Relaxed structures: GaS

In GaS, one Ga atom in 16 was replaced by Ca, Sc or Zr. All runs used one cell of 32 atoms, in which the atoms and the lattice relaxed.

Ca substituting for Ga in GaS (P63/mmc), 1 in 16, spin-polarized, relaxed in r2SCAN+D3(BJ):
{"group": "P3m1", "cell": {"a": 7.236, "c": 15.584}, "sites": [["Ca", "1a", 0, 0, 0.1798], ["Ga", "1a", 0, 0, 0.3658], ["Ga", "1a", 0, 0, 0.6719], ["Ga", "1a", 0, 0, 0.8285], ["Ga", "3d", 0.0017, 0.5008, 0.3246], ["Ga", "3d", 0.0124, 0.5062, 0.1651], ["Ga", "3d", 0.5003, 0.0006, 0.8276], ["Ga", "3d", 0.5004, 0.0007, 0.6714], ["S", "1b", "1/3", "2/3", 0.6048], ["S", "1b", "1/3", "2/3", 0.8933], ["S", "1c", "2/3", "1/3", 0.1076], ["S", "1c", "2/3", "1/3", 0.3913], ["S", "3d", 0.1756, 0.3513, 0.0941], ["S", "3d", 0.1757, 0.3513, 0.4042], ["S", "3d", 0.3329, 0.1664, 0.6035], ["S", "3d", 0.3337, 0.1669, 0.8952]]}

Ca substituting for Ga in GaS (P63/mmc), 1 in 16, spin-polarized, relaxed in rVV10:
{"group": "P3m1", "cell": {"a": 7.391, "c": 15.469}, "sites": [["Ca", "1a", 0, 0, 0.1741], ["Ga", "1a", 0, 0, 0.3633], ["Ga", "1a", 0, 0, 0.6698], ["Ga", "1a", 0, 0, 0.8305], ["Ga", "3d", 0.0014, 0.5007, 0.3275], ["Ga", "3d", 0.0113, 0.5057, 0.1641], ["Ga", "3d", 0.5002, 0.0003, 0.8295], ["Ga", "3d", 0.5003, 0.0007, 0.6693], ["S", "1b", "1/3", "2/3", 0.6011], ["S", "1b", "1/3", "2/3", 0.8968], ["S", "1c", "2/3", "1/3", 0.1041], ["S", "1c", "2/3", "1/3", 0.3958], ["S", "3d", 0.1749, 0.3499, 0.4079], ["S", "3d", 0.1764, 0.3528, 0.0913], ["S", "3d", 0.333, 0.1665, 0.6], ["S", "3d", 0.3339, 0.1669, 0.8987]]}

Sc substituting for Ga in GaS (P63/mmc), 1 in 16, relaxed in r2SCAN+D3(BJ):
{"group": "P3m1", "cell": {"a": 7.213, "c": 15.581}, "sites": [["Ga", "1a", 0, 0, 0.3273], ["Ga", "1a", 0, 0, 0.6706], ["Ga", "1a", 0, 0, 0.8271], ["Ga", "3d", 0.0028, 0.5014, 0.1762], ["Ga", "3d", 0.0073, 0.5037, 0.3337], ["Ga", "3d", 0.5001, 0.0002, 0.8272], ["Ga", "3d", 0.5002, 0.0004, 0.671], ["S", "1b", "1/3", "2/3", 0.6039], ["S", "1b", "1/3", "2/3", 0.8943], ["S", "1c", "2/3", "1/3", 0.1092], ["S", "1c", "2/3", "1/3", 0.3953], ["S", "3d", 0.1669, 0.3337, 0.402], ["S", "3d", 0.1794, 0.3589, 0.0983], ["S", "3d", 0.3333, 0.1666, 0.8953], ["S", "3d", 0.3335, 0.1667, 0.6032], ["Sc", "1a", 0, 0, 0.1516]]}

Sc substituting for Ga in GaS (P63/mmc), 1 in 16, relaxed in rVV10:
{"group": "P3m1", "cell": {"a": 7.363, "c": 15.485}, "sites": [["Ga", "1a", 0, 0, 0.3249], ["Ga", "1a", 0, 0, 0.6684], ["Ga", "1a", 0, 0, 0.8287], ["Ga", "3d", 0.0001, 0.5, 0.8289], ["Ga", "3d", 0.0004, 0.5002, 0.1756], ["Ga", "3d", 0.0067, 0.5034, 0.3368], ["Ga", "3d", 0.5001, 0.0002, 0.6688], ["S", "1b", "1/3", "2/3", 0.6001], ["S", "1b", "1/3", "2/3", 0.8976], ["S", "1c", "2/3", "1/3", 0.1055], ["S", "1c", "2/3", "1/3", 0.4003], ["S", "3d", 0.1661, 0.3322, 0.4048], ["S", "3d", 0.1792, 0.3584, 0.0965], ["S", "3d", 0.3333, 0.1666, 0.8985], ["S", "3d", 0.3335, 0.1668, 0.5996], ["Sc", "1a", 0, 0, 0.1456]]}

Zr substituting for Ga in GaS (P63/mmc), 1 in 16, spin-polarized, relaxed in r2SCAN+D3(BJ) (doubtful):
{"group": "P3m1", "cell": {"a": 7.215, "c": 15.593}, "sites": [["Ga", "1a", 0, 0, 0.3252], ["Ga", "1a", 0, 0, 0.6704], ["Ga", "1a", 0, 0, 0.8269], ["Ga", "3d", 0.0032, 0.5016, 0.1781], ["Ga", "3d", 0.008, 0.504, 0.335], ["Ga", "3d", 0.5002, 0.0004, 0.8269], ["Ga", "3d", 0.5002, 0.0004, 0.6708], ["S", "1b", "1/3", "2/3", 0.6038], ["S", "1b", "1/3", "2/3", 0.8938], ["S", "1c", "2/3", "1/3", 0.1109], ["S", "1c", "2/3", "1/3", 0.3957], ["S", "3d", 0.166, 0.3319, 0.4022], ["S", "3d", 0.1811, 0.3621, 0.0967], ["S", "3d", 0.3333, 0.1666, 0.8951], ["S", "3d", 0.3335, 0.1668, 0.6032], ["Zr", "1a", 0, 0, 0.1492]]}

Zr substituting for Ga in GaS (P63/mmc), 1 in 16, spin-polarized, relaxed in rVV10:
{"group": "P3m1", "cell": {"a": 7.367, "c": 15.513}, "sites": [["Ga", "1a", 0, 0, 0.3243], ["Ga", "1a", 0, 0, 0.6682], ["Ga", "1a", 0, 0, 0.8283], ["Ga", "3d", 0.0066, 0.5033, 0.3381], ["Ga", "3d", 0.5001, 0.0001, 0.6686], ["Ga", "3d", 0.5001, 0.0001, 0.8284], ["Ga", "3d", 0.5002, 0.0005, 0.1772], ["S", "1b", "1/3", "2/3", 0.5999], ["S", "1b", "1/3", "2/3", 0.8968], ["S", "1c", "2/3", "1/3", 0.1066], ["S", "1c", "2/3", "1/3", 0.4014], ["S", "3d", 0.1654, 0.3307, 0.4052], ["S", "3d", 0.18, 0.3601, 0.0948], ["S", "3d", 0.3334, 0.1667, 0.898], ["S", "3d", 0.3335, 0.1668, 0.5997], ["Zr", "1a", 0, 0, 0.1447]]}
